Relaxed structures: CsRb2AgF4

In CsRb2AgF4, every Ag atom was replaced by Li, Na, K or Au. Each began in the structure of CsRb2AgF4, and the atoms and the lattice relaxed within its symmetry.

CsRb2AgF4 (Imm2), relaxed in LDA (GPAW):
{"group": "Imm2", "cell": {"a": 3.663, "b": 6.561, "c": 13.165}, "sites": [["Ag", "2a", 0, 0, 0.496], ["Cs", "2b", 0, 0.5, 0.7841], ["F", "4d", 0, 0.2415, 0.618], ["F", "4d", 0, 0.2635, 0.3843], ["Rb", "2a", 0, 0, 0.0005], ["Rb", "2b", 0, 0.5, 0.2148]]}

CsRb2AgF4 (Imm2), relaxed in r2SCAN+D3(BJ) (our DFT code):
{"group": "Imm2", "cell": {"a": 3.763, "b": 6.719, "c": 13.543}, "sites": [["Ag", "2a", 0, 0, 0.4967], ["Cs", "2b", 0, 0.5, 0.7828], ["F", "4d", 0, 0.2394, 0.6182], ["F", "4d", 0, 0.2605, 0.3842], ["Rb", "2a", 0, 0, 0.9999], ["Rb", "2b", 0, 0.5, 0.2159]]}

CsRb2AgF4 (Imm2), relaxed in PBE0 (our DFT code):
{"group": "Imm2", "cell": {"a": 3.901, "b": 6.824, "c": 13.691}, "sites": [["Ag", "2a", 0, 0, 0.4979], ["Cs", "2b", 0, 0.5, 0.7826], ["F", "4d", 0, 0.2359, 0.6202], ["F", "4d", 0, 0.2551, 0.3829], ["Rb", "2a", 0, 0, 0.9972], ["Rb", "2b", 0, 0.5, 0.216]]}

CsRb2AgF4 (Imm2), relaxed in HSE06 (our DFT code):
{"group": "Imm2", "cell": {"a": 3.905, "b": 6.83, "c": 13.703}, "sites": [["Ag", "2a", 0, 0, 0.4979], ["Cs", "2b", 0, 0.5, 0.7825], ["F", "4d", 0, 0.2359, 0.6202], ["F", "4d", 0, 0.255, 0.3829], ["Rb", "2a", 0, 0, 0.9972], ["Rb", "2b", 0, 0.5, 0.2161]]}

CsRb2LiF4 (Imm2), relaxed in PBEsol (our DFT code):
{"group": "Imm2", "cell": {"a": 3.873, "b": 6.376, "c": 12.913}, "sites": [["Cs", "2b", 0, 0.5, 0.7793], ["F", "4d", 0, 0.2157, 0.6083], ["F", "4d", 0, 0.2282, 0.3931], ["Li", "2a", 0, 0, 0.5013], ["Rb", "2a", 0, 0, 0.9994], ["Rb", "2b", 0, 0.5, 0.2172]]}

CsRb2LiF4 (Imm2), relaxed in r2SCAN+D3(BJ) (our DFT code):
{"group": "Imm2", "cell": {"a": 3.853, "b": 6.359, "c": 12.955}, "sites": [["Cs", "2b", 0, 0.5, 0.7781], ["F", "4d", 0, 0.215, 0.607], ["F", "4d", 0, 0.2287, 0.3942], ["Li", "2a", 0, 0, 0.5011], ["Rb", "2a", 0, 0, 0.9999], ["Rb", "2b", 0, 0.5, 0.2184]]}

CsRb2LiF4 (Imm2), relaxed in PBE0 (our DFT code):
{"group": "Imm2", "cell": {"a": 3.947, "b": 6.457, "c": 13.028}, "sites": [["Cs", "2b", 0, 0.5, 0.7799], ["F", "4d", 0, 0.2136, 0.6081], ["F", "4d", 0, 0.2262, 0.3935], ["Li", "2a", 0, 0, 0.502], ["Rb", "2a", 0, 0, 0.9986], ["Rb", "2b", 0, 0.5, 0.2163]]}

CsRb2LiF4 (Imm2), relaxed in HSE06 (our DFT code):
{"group": "Imm2", "cell": {"a": 3.951, "b": 6.462, "c": 13.035}, "sites": [["Cs", "2b", 0, 0.5, 0.78], ["F", "4d", 0, 0.2135, 0.6081], ["F", "4d", 0, 0.2261, 0.3935], ["Li", "2a", 0, 0, 0.5021], ["Rb", "2a", 0, 0, 0.9986], ["Rb", "2b", 0, 0.5, 0.2163]]}

CsRb2NaF4 (Imm2), relaxed in PBEsol (our DFT code):
{"group": "Imm2", "cell": {"a": 3.816, "b": 6.648, "c": 13.466}, "sites": [["Cs", "2b", 0, 0.5, 0.7776], ["F", "4d", 0, 0.2299, 0.6168], ["F", "4d", 0, 0.2455, 0.3855], ["Na", "2a", 0, 0, 0.4991], ["Rb", "2a", 0, 0, 0.9982], ["Rb", "2b", 0, 0.5, 0.2205]]}

CsRb2NaF4 (Imm2), relaxed in r2SCAN+D3(BJ) (our DFT code):
{"group": "Imm2", "cell": {"a": 3.785, "b": 6.63, "c": 13.498}, "sites": [["Cs", "2b", 0, 0.5, 0.777], ["F", "4d", 0, 0.2293, 0.615], ["F", "4d", 0, 0.2464, 0.3869], ["Na", "2a", 0, 0, 0.4986], ["Rb", "2a", 0, 0, 0.9994], ["Rb", "2b", 0, 0.5, 0.221]]}

CsRb2NaF4 (Imm2), relaxed in PBE0 (our DFT code):
{"group": "Imm2", "cell": {"a": 3.894, "b": 6.733, "c": 13.589}, "sites": [["Cs", "2b", 0, 0.5, 0.7776], ["F", "4d", 0, 0.2276, 0.6166], ["F", "4d", 0, 0.2432, 0.386], ["Na", "2a", 0, 0, 0.4995], ["Rb", "2a", 0, 0, 0.9975], ["Rb", "2b", 0, 0.5, 0.2202]]}

CsRb2NaF4 (Imm2), relaxed in HSE06 (our DFT code):
{"group": "Imm2", "cell": {"a": 3.898, "b": 6.737, "c": 13.596}, "sites": [["Cs", "2b", 0, 0.5, 0.7776], ["F", "4d", 0, 0.2276, 0.6166], ["F", "4d", 0, 0.2431, 0.386], ["Na", "2a", 0, 0, 0.4995], ["Rb", "2a", 0, 0, 0.9975], ["Rb", "2b", 0, 0.5, 0.2202]]}

CsRb2KF4 (Imm2), unstable to distortion according to a learned potential, relaxed in PBEsol (our DFT code):
{"group": "Imm2", "cell": {"a": 3.794, "b": 6.961, "c": 14.018}, "sites": [["Cs", "2b", 0, 0.5, 0.7759], ["F", "4d", 0, 0.2413, 0.626], ["F", "4d", 0, 0.2632, 0.3789], ["K", "2a", 0, 0, 0.499], ["Rb", "2a", 0, 0, 0.9919], ["Rb", "2b", 0, 0.5, 0.2233]]}

CsRb2KF4 (Imm2), unstable to distortion according to a learned potential, relaxed in r2SCAN+D3(BJ) (our DFT code):
{"group": "Imm2", "cell": {"a": 3.74, "b": 6.957, "c": 14.061}, "sites": [["Cs", "2b", 0, 0.5, 0.7765], ["F", "4d", 0, 0.2439, 0.6238], ["F", "4d", 0, 0.2653, 0.3793], ["K", "2a", 0, 0, 0.4981], ["Rb", "2a", 0, 0, 0.9959], ["Rb", "2b", 0, 0.5, 0.2232]]}

CsRb2KF4 (Imm2), unstable to distortion according to a learned potential, relaxed in PBE0 (our DFT code):
{"group": "Imm2", "cell": {"a": 3.874, "b": 7.071, "c": 14.198}, "sites": [["Cs", "2b", 0, 0.5, 0.7749], ["F", "4d", 0, 0.2384, 0.6268], ["F", "4d", 0, 0.262, 0.3794], ["K", "2a", 0, 0, 0.4995], ["Rb", "2a", 0, 0, 0.9895], ["Rb", "2b", 0, 0.5, 0.2237]]}

CsRb2KF4 (Imm2), unstable to distortion according to a learned potential, relaxed in HSE06 (our DFT code):
{"group": "Imm2", "cell": {"a": 3.878, "b": 7.076, "c": 14.206}, "sites": [["Cs", "2b", 0, 0.5, 0.7748], ["F", "4d", 0, 0.2385, 0.6268], ["F", "4d", 0, 0.262, 0.3794], ["K", "2a", 0, 0, 0.4995], ["Rb", "2a", 0, 0, 0.9896], ["Rb", "2b", 0, 0.5, 0.2238]]}

CsRb2AuF4 (Imm2), unstable to distortion according to a learned potential, relaxed in PBEsol (our DFT code):
{"group": "Imm2", "cell": {"a": 3.839, "b": 6.751, "c": 13.347}, "sites": [["Au", "2a", 0, 0, 0.4959], ["Cs", "2b", 0, 0.5, 0.7879], ["F", "4d", 0, 0.2432, 0.6196], ["F", "4d", 0, 0.2646, 0.3836], ["Rb", "2a", 0, 0, 0.9994], ["Rb", "2b", 0, 0.5, 0.2103]]}

CsRb2AuF4 (Imm2), unstable to distortion according to a learned potential, relaxed in LDA (GPAW):
{"group": "Imm2", "cell": {"a": 3.66, "b": 6.624, "c": 13.139}, "sites": [["Au", "2a", 0, 0, 0.4952], ["Cs", "2b", 0, 0.5, 0.786], ["F", "4d", 0, 0.2469, 0.6188], ["F", "4d", 0, 0.2699, 0.384], ["Rb", "2a", 0, 0, 0.0011], ["Rb", "2b", 0, 0.5, 0.2122]]}

CsRb2AuF4 (Imm2), unstable to distortion according to a learned potential, relaxed in r2SCAN+D3(BJ) (our DFT code):
{"group": "Imm2", "cell": {"a": 3.78, "b": 6.757, "c": 13.476}, "sites": [["Au", "2a", 0, 0, 0.496], ["Cs", "2b", 0, 0.5, 0.7853], ["F", "4d", 0, 0.2439, 0.6185], ["F", "4d", 0, 0.2662, 0.3843], ["Rb", "2a", 0, 0, 0.0002], ["Rb", "2b", 0, 0.5, 0.2128]]}

CsRb2AuF4 (Imm2), unstable to distortion according to a learned potential, relaxed in PBE0 (our DFT code):
{"group": "Imm2", "cell": {"a": 3.927, "b": 6.838, "c": 13.628}, "sites": [["Au", "2a", 0, 0, 0.4971], ["Cs", "2b", 0, 0.5, 0.7854], ["F", "4d", 0, 0.2388, 0.6206], ["F", "4d", 0, 0.2595, 0.3831], ["Rb", "2a", 0, 0, 0.9974], ["Rb", "2b", 0, 0.5, 0.2128]]}

CsRb2AuF4 (Imm2), unstable to distortion according to a learned potential, relaxed in HSE06 (our DFT code):
{"group": "Imm2", "cell": {"a": 3.933, "b": 6.843, "c": 13.637}, "sites": [["Au", "2a", 0, 0, 0.4972], ["Cs", "2b", 0, 0.5, 0.7854], ["F", "4d", 0, 0.2387, 0.6206], ["F", "4d", 0, 0.2593, 0.3831], ["Rb", "2a", 0, 0, 0.9974], ["Rb", "2b", 0, 0.5, 0.2128]]}

CsRb2KF4 (Imm2), held on the lattice of CsRb2AgF4, relaxed in r2SCAN (our DFT code):
{"group": "Imm2", "cell": {"a": 3.812, "b": 6.752, "c": 13.595}, "sites": [["Cs", "2b", 0, 0.5, 0.7814], ["F", "4d", 0, 0.25, 0.6236], ["F", "4d", 0, 0.2709, 0.3785], ["K", "2a", 0, 0, 0.4974], ["Rb", "2a", 0, 0, 0.9979], ["Rb", "2b", 0, 0.5, 0.2191]]}

CsRb2KF4 (Imm2), held on the lattice of CsRb2AgF4, relaxed in PBEsol (our DFT code):
{"group": "Imm2", "cell": {"a": 3.818, "b": 6.712, "c": 13.437}, "sites": [["Cs", "2b", 0, 0.5, 0.7816], ["F", "4d", 0, 0.2502, 0.6246], ["F", "4d", 0, 0.2698, 0.3777], ["K", "2a", 0, 0, 0.4977], ["Rb", "2a", 0, 0, 0.9971], ["Rb", "2b", 0, 0.5, 0.2189]]}

CsRb2KF4 (Imm2), held on the lattice of CsRb2AgF4, relaxed in r2SCAN+D3(BJ) (our DFT code):
{"group": "Imm2", "cell": {"a": 3.763, "b": 6.72, "c": 13.544}, "sites": [["Cs", "2b", 0, 0.5, 0.7814], ["F", "4d", 0, 0.251, 0.6232], ["F", "4d", 0, 0.272, 0.3787], ["K", "2a", 0, 0, 0.4972], ["Rb", "2a", 0, 0, 0.9986], ["Rb", "2b", 0, 0.5, 0.2189]]}

CsRb2KF4 (Imm2), held on the lattice of CsRb2AgF4, relaxed in PBE0 (our DFT code):
{"group": "Imm2", "cell": {"a": 3.901, "b": 6.824, "c": 13.692}, "sites": [["Cs", "2b", 0, 0.5, 0.7801], ["F", "4d", 0, 0.2469, 0.625], ["F", "4d", 0, 0.2671, 0.3779], ["K", "2a", 0, 0, 0.4981], ["Rb", "2a", 0, 0, 0.9956], ["Rb", "2b", 0, 0.5, 0.2203]]}

CsRb2KF4 (Imm2), held on the lattice of CsRb2AgF4, relaxed in HSE06 (our DFT code):
{"group": "Imm2", "cell": {"a": 3.905, "b": 6.83, "c": 13.703}, "sites": [["Cs", "2b", 0, 0.5, 0.78], ["F", "4d", 0, 0.2469, 0.625], ["F", "4d", 0, 0.267, 0.3779], ["K", "2a", 0, 0, 0.4981], ["Rb", "2a", 0, 0, 0.9956], ["Rb", "2b", 0, 0.5, 0.2204]]}
